ZrPdCuIn (P42/mmc)

This crystal was built from TiPdCuIn (F-43m) by replacing Ti by Zr, then rearranging the Cu and Pd atoms into a pattern of space group P42/mmc.

VASP relaxed the cell in r2SCAN, with PBE PAW potentials (Cu, Zr_sv, Pd, In_d), a 500 eV cutoff, Gaussian smearing of 0.1 eV. A copy was also relaxed with PBEsol (Quantum ESPRESSO), the machine-learned potential MACE-MPA-0 and optPBE-vdW (VASP).

Computing times, on virtual CPUs of a shared Intel Xeon server
Method | k-points | One run
r2SCAN (VASP) | 9×9×6 | not given
r2SCAN (GPAW) | 9×9×6 | 4.8 min on 8 CPUs
PBEsol (Quantum ESPRESSO) | 9×9×6 | not given
optPBE-vdW (VASP) | 9×9×6 | not given
MACE-MPA-0 | n/a | under 1 s on 1 CPU
One run is the wall time to compute the 8-atom cell from scratch, at fixed geometry with those k-points, plus any analysis of its bands, orbitals and charges, which differs between methods.

optPBE-vdW is a nonlocal van der Waals functional whose exchange was fitted to molecular dimers. The density of states is a broadened average over interpolated bands, and can be 20% or more from the value at the Fermi level itself. The k-mesh alone can make changes of about 3% in the density of states, so its trend here is hardly resolved.

Property | r2SCAN | PBEsol | MACE-MPA-0 | optPBE-vdW
Formation energy (eV/atom) | −0.517 | −0.504 | −0.473 | n/a
Volume per atom (Å³) | 17.20 | 16.75 | 17.58 | 17.72
Bulk modulus (GPa) | n/a | n/a | 124 | n/a
Density of states within 0.4 eV of E_F (states/eV per atom) | 0.41 | 0.43 | n/a | 0.46

It has no band gap in r2SCAN, and the states at the Fermi level are mainly Zr d and Pd d.

At 0 K, MACE-MPA-0 finds no imaginary vibration in a supercell of 64 atoms.

{"space_group": "P42/mmc (No. 131)", "abc_angstrom": [4.61, 4.61, 6.473], "angles": [90, 90, 90], "sites": [["Zr", "2c", 0, 0.5, 0], ["Cu", "2f", 0.5, 0.5, 0.25], ["Pd", "2e", 0, 0, 0.25], ["In", "2d", 0.5, 0, 0]]}